Relaxed structures: Al3InSb4

One point defect at a time was put into Al3InSb4: In vacancy; H interstitial; O interstitial. The perfect cell has 32 atoms. Its lattice was held, and the atoms relaxed.

A neutral In vacancy in Al3InSb4 (P-43m), 32-atom cell, spin-polarized, relaxed in PBEsol (VASP):
{"group": "I-43m", "cell": {"a": 12.503}, "sites": [["Al", "24g", 0.0045, 0.2429, 0.2429], ["In", "6b", 0, 0, 0.5], ["Sb", "8c", 0.1068, 0.1068, 0.1068], ["Sb", "24g", 0.1305, 0.3691, 0.3691]]}

A neutral H interstitial in Al3InSb4 (P-43m), 32-atom cell, spin-polarized, relaxed in PBEsol (VASP):
33
Lattice="-6.2515 -6.2515 6.2515 6.2515 -6.2515 6.2515 6.2515 6.2515 6.2515" pbc="T T T"
Sb 1.634 -4.595 4.704
Sb 1.639 1.522 4.676
Al 3.171 3.167 6.143
Al -3.028 -3.145 6.176
Al 3.223 -3.083 6.21
Sb -1.565 -4.799 7.691
Sb 4.657 -4.79 7.693
Sb 1.678 -1.474 7.687
Sb 4.648 1.491 7.691
In 0.089 -3.169 9.239
In 6.278 3.145 9.239
In 6.307 -3.14 9.26
Al -3.078 -6.267 9.361
Al 3.162 -6.285 9.358
Al 3.18 -0.022 9.361
Al 8.881 -0.566 9.923
Sb -1.505 -7.781 10.899
Sb 4.734 -7.762 10.929
Sb 1.685 -4.713 10.929
Sb 4.718 -1.557 10.928
H 7.92 -1.527 10.908
Sb 1.666 1.551 10.899
Sb -1.399 -1.562 10.955
Al 0.051 -6.223 12.428
Al 6.363 -0.025 12.395
Al 6.247 -6.189 12.504
Al 3.258 -3.2 12.504
Al 0.113 0.027 12.461
Sb 1.676 -7.771 13.872
Sb 1.722 -1.518 13.938
Sb 7.914 -1.533 13.969
Sb 4.495 -4.952 14.117
In 6.226 -3.221 15.466

A neutral O interstitial in Al3InSb4 (P-43m), 32-atom cell, relaxed in PBEsol (VASP):
33
Lattice="-6.2515 -6.2515 6.2515 6.2515 -6.2515 6.2515 6.2515 6.2515 6.2515" pbc="T T T"
Al 0.174 0.063 0.174
In 0.014 -3.061 3.087
Sb -4.632 -4.704 4.739
Sb 1.588 -4.677 4.748
Sb 1.521 1.438 4.72
Sb 4.712 -1.511 4.792
O 5.639 4.96 5.751
Al 3.131 -3.088 6.261
Al -0.047 -0.046 6.262
Sb -1.618 -4.806 7.68
Sb 4.655 1.549 7.744
Sb 1.646 -7.73 7.764
Sb 4.639 -4.706 7.752
Sb 1.632 -1.469 7.778
Sb -4.481 -7.717 7.89
In 0.03 -3.22 9.231
Al 9.341 0.12 9.346
In 0.026 -9.347 9.365
Al 3.139 -6.196 9.392
In 6.251 -3.115 9.354
Al 3.153 0.053 9.387
Al -3.017 -6.224 9.474
Sb 10.572 -1.855 10.663
Sb 4.617 -7.767 10.974
Sb 1.607 -4.69 11.005
Sb 4.652 -1.51 10.956
Al 3.133 -9.369 12.489
Al 0.039 -6.231 12.531
Al 9.232 -3.237 12.504
Al 3.133 -3.068 12.507
Al 6.277 -0.035 12.457
Sb 1.648 -7.751 14.03
Sb 4.657 -4.695 13.992
